Computed properties of HfZr3Se2S6 (C2)

This crystal was modelled from HfZr3O8 (C222; itself made from ZrO2 by substitution) by replacing O by S, then replacing 25% of the S by Se in an ordered pattern.

How was it computed?
VASP relaxed the cell in r2SCAN, with PBE PAW potentials (S, Se, Zr_sv, Hf_pv), a 450 eV cutoff, Gaussian smearing of 0.02 eV. That geometry also served for the hybrid HSE06 (VASP). A copy was also relaxed with LDA (GPAW).

Computing times, on virtual CPUs of a shared server
Method | k-points | One run
r2SCAN (VASP) | 4×4×4 | not given
LDA (GPAW) | 4×4×4 | 5 min on 4 CPUs
revTPSS (VASP) | 4×4×4 | not given
HSE06 (VASP) | 2×2×2 | not given
One run is the wall time to compute the 12-atom cell from scratch, at fixed geometry with those k-points, plus any analysis of its bands, orbitals and charges, which differs between methods.

A machine-learned potential finds that this structure, once disturbed, distorts and gains at least 6 meV per atom. The formation energy's elemental references include the S8 molecule.

Where are the atoms?
data_HfZr3Se2S6
_symmetry_space_group_name_H-M 'C2'
_symmetry_Int_Tables_number 5
_cell_length_a 7.262
_cell_length_b 11.198
_cell_length_c 7.262
_cell_angle_alpha 90
_cell_angle_beta 91.74
_cell_angle_gamma 90
loop_
_atom_site_label
_atom_site_fract_x
_atom_site_fract_y
_atom_site_fract_z
Se1 0 0.7664 0
S1 0 0.2249 0
S2 0.2513 0.4789 0.2477
S3 0.2488 0.0227 0.2486
Se2 0 0.2648 0.5
S4 0 0.7272 0.5
Zr1 0.25 0.2535 0.2495
Zr2 0 0.5032 0.5
Hf1 0 0.0031 0

What is known of its stability?
At 0 K, the machine-learned potential PET-OMAD-S finds a vibration that is very soft or unstable.

What does the calculation predict?
Property | Method and value
Band gap (eV) | r2SCAN gives 0.49, HSE06 gives 0.90, LDA gives 0.00
Formation energy (eV/atom) | r2SCAN gives −1.628, LDA gives −1.495
Volume per atom (Å³) | r2SCAN gives 24.59, LDA gives 22.60
Harmonic-mean electron mass (m_e) | r2SCAN gives 0.232

In r2SCAN the gap is direct; the valence edge is mainly S p and Se p; the conduction edge is mainly Zr d.